Relaxed structures: Mg4Pt2Ga3

The outermost plane of Mg on both faces of a (100) film of Mg4Pt2Ga3 was replaced by Li, Al or In. The film has 18 atoms in its cell. They relaxed, at the in-plane lattice that an earlier step gave it.

A (100) film of Mg4Pt2Ga3, about 14 Å thick (on the ordered crystal's own axes), relaxed in PBEsol:
18
Lattice="4.2491 0 0 0 5.5131 0 0 0 25.5627" pbc="T T F"
Mg 2.125 1.452 6.689
Ga 2.125 4.345 7.457
Pt 0 0.158 7.98
Mg 0 2.839 8.226
Ga 2.125 0.889 9.476
Mg 0 4.631 10.512
Pt 0 1.787 10.733
Ga 2.125 3.12 11.297
Mg 2.125 0.414 12.308
Mg 0 2.684 13.255
Ga 0 5.491 14.266
Pt 2.125 1.311 14.83
Mg 2.125 3.979 15.051
Ga 0 2.208 16.087
Mg 2.125 0.259 17.336
Pt 2.125 2.94 17.582
Ga 0 4.265 18.106
Mg 0 1.646 18.874

A (100) film of Mg4Pt2Ga3, about 14 Å thick (on the ordered crystal's own axes), relaxed in r2SCAN:
18
Lattice="4.2491 0 0 0 5.5131 0 0 0 25.5627" pbc="T T F"
Mg 2.125 1.44 6.662
Ga 2.125 4.335 7.388
Pt 0 0.138 7.939
Mg 0 2.824 8.201
Ga 2.125 0.878 9.461
Mg 0 4.639 10.487
Pt 0 1.806 10.724
Ga 2.125 3.121 11.314
Mg 2.125 0.415 12.303
Mg 0 2.682 13.259
Ga 0 5.489 14.249
Pt 2.125 1.292 14.838
Mg 2.125 3.972 15.076
Ga 0 2.219 16.102
Mg 2.125 0.274 17.361
Pt 2.125 2.96 17.624
Ga 0 4.276 18.175
Mg 0 1.658 18.901

A (100) film of Mg4Pt2Ga3, about 14 Å thick (on the ordered crystal's own axes), with Li for the outermost Mg, relaxed in PBEsol:
18
Lattice="4.2491 0 0 0 5.5131 0 0 0 25.1861" pbc="T T F"
Li 2.125 1.43 6.448
Ga 2.125 4.44 7.413
Pt 0 0.186 7.899
Mg 0 2.847 7.962
Ga 2.125 1.072 9.194
Mg 0 4.643 10.342
Pt 0 1.813 10.542
Ga 2.125 3.141 11.14
Mg 2.125 0.456 12.089
Mg 0 2.641 13.097
Ga 0 5.47 14.046
Pt 2.125 1.285 14.644
Mg 2.125 3.968 14.844
Ga 0 2.026 15.992
Mg 2.125 0.25 17.224
Pt 2.125 2.912 17.287
Ga 0 4.171 17.773
Li 0 1.668 18.738

A (100) film of Mg4Pt2Ga3, about 14 Å thick (on the ordered crystal's own axes), with Li for the outermost Mg, relaxed in r2SCAN:
18
Lattice="4.2491 0 0 0 5.5131 0 0 0 25.1861" pbc="T T F"
Li 2.125 1.446 6.402
Ga 2.125 4.447 7.336
Pt 0 0.175 7.864
Mg 0 2.844 7.943
Ga 2.125 1.049 9.182
Mg 0 4.653 10.325
Pt 0 1.828 10.528
Ga 2.125 3.141 11.135
Mg 2.125 0.462 12.091
Mg 0 2.635 13.095
Ga 0 5.469 14.051
Pt 2.125 1.269 14.658
Mg 2.125 3.957 14.861
Ga 0 2.049 16.004
Mg 2.125 0.254 17.243
Pt 2.125 2.923 17.322
Ga 0 4.164 17.85
Li 0 1.652 18.784

A (100) film of Mg4Pt2Ga3, about 14 Å thick (on the ordered crystal's own axes), with Al for the outermost Mg, relaxed in PBEsol:
18
Lattice="4.2491 0 0 0 5.5131 0 0 0 25.1861" pbc="T T F"
Al 2.125 1.217 6.703
Ga 2.125 4.115 7.163
Pt 0 5.501 7.623
Mg 0 2.644 8.027
Ga 2.125 0.867 9.318
Mg 0 4.577 10.203
Pt 0 1.73 10.613
Ga 2.125 3.076 11.136
Mg 2.125 0.338 12.099
Mg 0 2.759 13.087
Ga 0 0.022 14.05
Pt 2.125 1.367 14.573
Mg 2.125 4.034 14.983
Ga 0 2.231 15.868
Mg 2.125 0.454 17.159
Pt 2.125 3.109 17.563
Ga 0 4.496 18.023
Al 0 1.881 18.483

A (100) film of Mg4Pt2Ga3, about 14 Å thick (on the ordered crystal's own axes), with Al for the outermost Mg, relaxed in r2SCAN:
18
Lattice="4.2491 0 0 0 5.5131 0 0 0 25.1861" pbc="T T F"
Al 2.125 1.145 6.704
Ga 2.125 4.037 7.053
Pt 0 5.4 7.561
Mg 0 2.566 8
Ga 2.125 0.883 9.31
Mg 0 4.567 10.153
Pt 0 1.732 10.624
Ga 2.125 3.067 11.166
Mg 2.125 0.324 12.084
Mg 0 2.773 13.102
Ga 0 0.031 14.02
Pt 2.125 1.366 14.563
Mg 2.125 4.044 15.033
Ga 0 2.215 15.876
Mg 2.125 0.532 17.186
Pt 2.125 3.211 17.625
Ga 0 4.574 18.133
Al 0 1.953 18.482

A (100) film of Mg4Pt2Ga3, about 14 Å thick (on the ordered crystal's own axes), with In for the outermost Mg, relaxed in PBEsol:
18
Lattice="4.2491 0 0 0 5.5131 0 0 0 25.1861" pbc="T T F"
In 2.125 1.561 6.229
Ga 2.125 4.417 7.269
Pt 0 0.145 7.884
Mg 0 2.846 8.005
Ga 2.125 1.022 9.235
Mg 0 4.629 10.344
Pt 0 1.798 10.559
Ga 2.125 3.135 11.196
Mg 2.125 0.428 12.09
Mg 0 2.67 13.096
Ga 0 5.476 13.99
Pt 2.125 1.3 14.627
Mg 2.125 3.982 14.842
Ga 0 2.076 15.951
Mg 2.125 0.252 17.181
Pt 2.125 2.953 17.302
Ga 0 4.194 17.917
In 0 1.537 18.957

A (100) film of Mg4Pt2Ga3, about 14 Å thick (on the ordered crystal's own axes), with In for the outermost Mg, relaxed in r2SCAN:
18
Lattice="4.2491 0 0 0 5.5131 0 0 0 25.1861" pbc="T T F"
In 2.125 1.552 6.184
Ga 2.125 4.413 7.19
Pt 0 0.117 7.858
Mg 0 2.83 7.984
Ga 2.125 1.007 9.219
Mg 0 4.633 10.327
Pt 0 1.81 10.552
Ga 2.125 3.133 11.199
Mg 2.125 0.429 12.088
Mg 0 2.669 13.098
Ga 0 5.478 13.987
Pt 2.125 1.287 14.634
Mg 2.125 3.978 14.859
Ga 0 2.091 15.968
Mg 2.125 0.267 17.202
Pt 2.125 2.981 17.328
Ga 0 4.198 17.996
In 0 1.545 19.002
